Relaxed structures: BiF3

Hydrostatic pressure was applied to BiF3. The atoms and the lattice relaxed at each pressure.

BiF3 (P63/mmc), unstable to distortion according to a learned potential, relaxed in HSE06 (VASP):
{"group": "P6_3/mmc", "cell": {"a": 4.086, "c": 7.166}, "sites": [["Bi", "2c", "1/3", "2/3", 0.25], ["F", "2b", 0, 0, 0.25], ["F", "4f", "1/3", "2/3", 0.5772]]}

BiF3 (P63/mmc), unstable to distortion according to a learned potential, relaxed in PBEsol (VASP):
{"group": "P6_3/mmc", "cell": {"a": 4.066, "c": 7.145}, "sites": [["Bi", "2c", "1/3", "2/3", 0.25], ["F", "2b", 0, 0, 0.25], ["F", "4f", "1/3", "2/3", 0.5789]]}

BiF3 (P63/mmc), unstable to distortion according to a learned potential, relaxed in r2SCAN (VASP):
{"group": "P6_3/mmc", "cell": {"a": 4.079, "c": 7.16}, "sites": [["Bi", "2c", "1/3", "2/3", 0.25], ["F", "2b", 0, 0, 0.25], ["F", "4f", "1/3", "2/3", 0.5785]]}

BiF3 (P63/mmc), unstable to distortion according to a learned potential, relaxed in PBEsol+D3(BJ) (GPAW):
{"group": "P6_3/mmc", "cell": {"a": 4.039, "c": 7.099}, "sites": [["Bi", "2c", "1/3", "2/3", 0.25], ["F", "2b", 0, 0, 0.25], ["F", "4f", "1/3", "2/3", 0.5792]]}

BiF3 (P63/mmc), at 2.5 GPa, relaxed in HSE06 (VASP):
{"group": "P6_3/mmc", "cell": {"a": 4.059, "c": 7.126}, "sites": [["Bi", "2c", "1/3", "2/3", 0.25], ["F", "2b", 0, 0, 0.25], ["F", "4f", "1/3", "2/3", 0.5779]]}

BiF3 (P63/mmc), at 2.5 GPa, relaxed in PBEsol (VASP):
{"group": "P6_3/mmc", "cell": {"a": 4.041, "c": 7.105}, "sites": [["Bi", "2c", "1/3", "2/3", 0.25], ["F", "2b", 0, 0, 0.25], ["F", "4f", "1/3", "2/3", 0.5794]]}

BiF3 (P63/mmc), at 2.5 GPa, relaxed in r2SCAN (VASP):
{"group": "P6_3/mmc", "cell": {"a": 4.054, "c": 7.121}, "sites": [["Bi", "2c", "1/3", "2/3", 0.25], ["F", "2b", 0, 0, 0.25], ["F", "4f", "1/3", "2/3", 0.579]]}

BiF3 (P63/mmc), at 2.5 GPa, relaxed in PBEsol+D3(BJ) (GPAW):
{"group": "P6_3/mmc", "cell": {"a": 4.014, "c": 7.061}, "sites": [["Bi", "2c", "1/3", "2/3", 0.25], ["F", "2b", 0, 0, 0.25], ["F", "4f", "1/3", "2/3", 0.5796]]}

BiF3 (P63/mmc), at 5 GPa, relaxed in HSE06 (VASP):
{"group": "P6_3/mmc", "cell": {"a": 4.034, "c": 7.089}, "sites": [["Bi", "2c", "1/3", "2/3", 0.25], ["F", "2b", 0, 0, 0.25], ["F", "4f", "1/3", "2/3", 0.5784]]}

BiF3 (P63/mmc), at 5 GPa, relaxed in PBEsol (VASP):
{"group": "P6_3/mmc", "cell": {"a": 4.017, "c": 7.067}, "sites": [["Bi", "2c", "1/3", "2/3", 0.25], ["F", "2b", 0, 0, 0.25], ["F", "4f", "1/3", "2/3", 0.5798]]}

BiF3 (P63/mmc), at 5 GPa, relaxed in r2SCAN (VASP):
{"group": "P6_3/mmc", "cell": {"a": 4.03, "c": 7.084}, "sites": [["Bi", "2c", "1/3", "2/3", 0.25], ["F", "2b", 0, 0, 0.25], ["F", "4f", "1/3", "2/3", 0.5794]]}

BiF3 (P63/mmc), at 5 GPa, relaxed in PBEsol+D3(BJ) (GPAW):
{"group": "P6_3/mmc", "cell": {"a": 3.992, "c": 7.024}, "sites": [["Bi", "2c", "1/3", "2/3", 0.25], ["F", "2b", 0, 0, 0.25], ["F", "4f", "1/3", "2/3", 0.5799]]}

BiF3 (P63/mmc), at 7.5 GPa, relaxed in HSE06 (VASP):
{"group": "P6_3/mmc", "cell": {"a": 4.011, "c": 7.054}, "sites": [["Bi", "2c", "1/3", "2/3", 0.25], ["F", "2b", 0, 0, 0.25], ["F", "4f", "1/3", "2/3", 0.5788]]}

BiF3 (P63/mmc), at 7.5 GPa, relaxed in PBEsol (VASP):
{"group": "P6_3/mmc", "cell": {"a": 3.996, "c": 7.031}, "sites": [["Bi", "2c", "1/3", "2/3", 0.25], ["F", "2b", 0, 0, 0.25], ["F", "4f", "1/3", "2/3", 0.5801]]}

BiF3 (P63/mmc), at 7.5 GPa, relaxed in r2SCAN (VASP):
{"group": "P6_3/mmc", "cell": {"a": 4.009, "c": 7.05}, "sites": [["Bi", "2c", "1/3", "2/3", 0.25], ["F", "2b", 0, 0, 0.25], ["F", "4f", "1/3", "2/3", 0.5797]]}

BiF3 (P63/mmc), at 7.5 GPa, relaxed in PBEsol+D3(BJ) (GPAW):
{"group": "P6_3/mmc", "cell": {"a": 3.972, "c": 6.991}, "sites": [["Bi", "2c", "1/3", "2/3", 0.25], ["F", "2b", 0, 0, 0.25], ["F", "4f", "1/3", "2/3", 0.5802]]}

BiF3 (P63/mmc), at 10 GPa, relaxed in HSE06 (VASP):
{"group": "P6_3/mmc", "cell": {"a": 3.99, "c": 7.021}, "sites": [["Bi", "2c", "1/3", "2/3", 0.25], ["F", "2b", 0, 0, 0.25], ["F", "4f", "1/3", "2/3", 0.5792]]}

BiF3 (P63/mmc), at 10 GPa, relaxed in PBEsol (VASP):
{"group": "P6_3/mmc", "cell": {"a": 3.976, "c": 6.998}, "sites": [["Bi", "2c", "1/3", "2/3", 0.25], ["F", "2b", 0, 0, 0.25], ["F", "4f", "1/3", "2/3", 0.5804]]}

BiF3 (P63/mmc), at 10 GPa, relaxed in r2SCAN (VASP):
{"group": "P6_3/mmc", "cell": {"a": 3.989, "c": 7.017}, "sites": [["Bi", "2c", "1/3", "2/3", 0.25], ["F", "2b", 0, 0, 0.25], ["F", "4f", "1/3", "2/3", 0.58]]}

BiF3 (P63/mmc), at 10 GPa, relaxed in PBEsol+D3(BJ) (GPAW):
{"group": "P6_3/mmc", "cell": {"a": 3.953, "c": 6.959}, "sites": [["Bi", "2c", "1/3", "2/3", 0.25], ["F", "2b", 0, 0, 0.25], ["F", "4f", "1/3", "2/3", 0.5805]]}
